Eu3Ni2Si (Fd-3m)

The starting structure is that of Mg3Ni2Ga (Fd-3m), with Mg replaced by Eu, and Ga replaced by Si.

Method
VASP relaxed the atoms and the lattice in PBE+U, with PBE PAW potentials (Si, Ni_pv, Eu), a 520 eV cutoff, Gaussian smearing of 0.1 eV, U = 6 eV on Eu f and 4×4×4 k-points along the computed cell's own vectors. The spins are collinear and spin–orbit coupling is left out, so no moment has an orbital part. An atom's moment is the part within a sphere round it, so the atoms' moments needn't add up to the cell's. In a test, a search of spin orders like the one below ended with antiparallel spins for three in four known antiferromagnets, and with parallel ones for seven in eight ferromagnets.

Computing times, on virtual CPUs of a shared server
Method | k-points | Work | Runs | Total CPU time
PBE+U (VASP) | 4×4×4 | 1 cell of 24 atoms, relaxed | 4 | 41 h
A total includes any relaxation, mostly from another method's geometry, and further runs for band edges, spin states, other properties or references, whose cells and meshes can differ.

The PBE+U formation energy is against the pure elements, each relaxed by the same method, and has no fitted corrections. In a test on known compounds, such values lay typically 0.05 eV per atom from measured enthalpies, and over 0.18 in one case of ten. It doesn't show whether the crystal is stable against other compounds.

Structure
The crystal is cubic, Fd-3m (No. 227, origin choice 1), with a = 12.913 Å. These and the sites are of the conventional cell, and the computed one has 24 atoms.

Element | Site | Position | Spin moment in PBE+U (μB)
Si | 16c | 0.1250, 0.1250, 0.1250 | 0.00
Ni | 32e | 0.1814, 0.1814, 0.3186 | −0.05
Eu | 48f | 0, 0, 0.2909 | 6.81

Results
Net spin moment of the 24-atom cell: PBE+U gives 88.50 μB
Formation energy: PBE+U gives −0.077 eV/atom
Volume: PBE+U gives 22.43 Å³ per atom

In PBE+U the state given has parallel spins, and no gap or one of under 0.1 eV. Its spins started with sizes of 1.5 μB on Ni and 7 μB on Eu. The crystal was first relaxed from a start with the spin of Eu opposed to those of the 3d metals, and two other patterns of signs were then tried at that geometry. The first state is the one given. The nearest other had antiparallel spins that cancel, and lay 14 meV per atom of Eu above it. An order that wasn't tried may lie lower. The relaxation kept the symmetry of the atoms and their starting spins. Any distortions of under 0.02 Å were then averaged out.